Relaxed structures: TaS2

Sheets with different numbers of (0001) layers were taken from layered TaS2, stacked as in the bulk. Each sheet stands free in vacuum, and its atoms and in-plane lattice relaxed.

A sheet of TaS2 (R3m), 1 layer, relaxed in PBE+D3(BJ) (GPAW):
3
Lattice="3.3117 0 0 -1.6559 2.868 0 0 0 16.1341" pbc="T T F"
S 1.656 0.956 6.499
Ta 0 1.912 8.068
S 1.656 0.956 9.637

A sheet of TaS2 (R3m), 2 layers, relaxed in PBE+D3(BJ) (GPAW):
6
Lattice="3.3062 0 0 -1.6531 2.8633 0 0 0 22.088" pbc="T T F"
S 1.653 0.954 6.484
Ta 0 1.909 8.059
S 1.653 0.954 9.624
S 0 0 12.466
Ta 1.653 0.954 14.032
S 0 0 15.604

A sheet of TaS2 (R3m), 4 layers, relaxed in PBE+D3(BJ) (GPAW):
12
Lattice="3.3033 0 0 -1.6516 2.8607 0 0 0 33.9958" pbc="T T F"
S 1.652 0.954 6.468
Ta 0 1.907 8.046
S 1.652 0.954 9.611
S 0 0 12.446
Ta 1.652 0.954 14.017
S 0 0 15.583
S 0 1.907 18.413
Ta 0 0 19.983
S 0 1.907 21.549
S 1.652 0.954 24.388
Ta 0 1.907 25.954
S 1.652 0.954 27.528
